Computed properties of PtAg3Au3In5 (P3m1)

PtAg3Au3In5 was built from PdNi3Au3In5 (P3m1; itself made from NiIn by substitution) by replacing Ni by Ag, then replacing Pd by Pt.

Method
Our DFT code relaxed the cell in r2SCAN, with our DFT code's soft PAW datasets, plane waves to 500 eV, Gaussian smearing of 0.1 eV. A copy was also relaxed with the hybrid HSE06 (our DFT code) and PBEsol (our DFT code).

Computing times, on virtual CPUs of a shared AMD EPYC server
Method | k-points | One run
r2SCAN (our DFT code) | 6×6×3 | 68 s on 1 CPU
r2SCAN (VASP) | 6×6×3 | not given
PBEsol (our DFT code) | 6×6×3 | 37 s on 1 CPU
r2SCAN (our DFT code, second run) | 6×6×3 | 47 s on 1 CPU
HSE06 (our DFT code) | 6×6×3 | 59 s on 8 CPUs
HSEsol (our DFT code) | 6×6×3 | 57 s on 8 CPUs
One run is the wall time to compute the 12-atom cell from scratch, at fixed geometry with those k-points, plus any analysis of its bands, orbitals and charges, which differs between methods.

A machine-learned potential finds that this structure, once disturbed, distorts and gains at least 37 meV per atom. HSE06 tends to make a metal's bands too wide and its moments too large, so a GGA is often nearer to measurement. The density of states is a broadened average over interpolated bands, and can be 20% or more from the value at the Fermi level itself.

Properties
Formation energy (eV/atom): r2SCAN gives −0.063, HSE06 gives −0.070, PBEsol gives −0.042
Volume per atom (Å³): r2SCAN gives 21.67, HSE06 gives 21.87, PBEsol gives 21.09
Density of states within 0.4 eV of E_F (states/eV per atom): r2SCAN gives 0.38, HSE06 gives 0.33, PBEsol gives 0.39

It has no band gap in r2SCAN. It has none in HSE06 or HSEsol either.

Stability
At 0 K, the machine-learned potential PET-OMat-S finds it unstable, with imaginary vibration at the zone centre (down to 34i cm⁻¹).

Structure
{"space_group": "P3m1 (No. 156)", "abc_angstrom": [5.649, 5.649, 9.408], "angles": [90, 90, 120], "sites": [["Ag", "3d", 0.1675, 0.335, 0.5041], ["Pt", "1b", 0.3333, 0.6667, 0.2568], ["In", "1a", 0, 0, 0.2535], ["In", "1c", 0.6667, 0.3333, 0.0746], ["In", "1b", 0.3333, 0.6667, 0.7533], ["In", "1a", 0, 0, 0.7538], ["In", "1c", 0.6667, 0.3333, 0.3886], ["Au", "3d", 0.1676, 0.3353, 0.0024]]}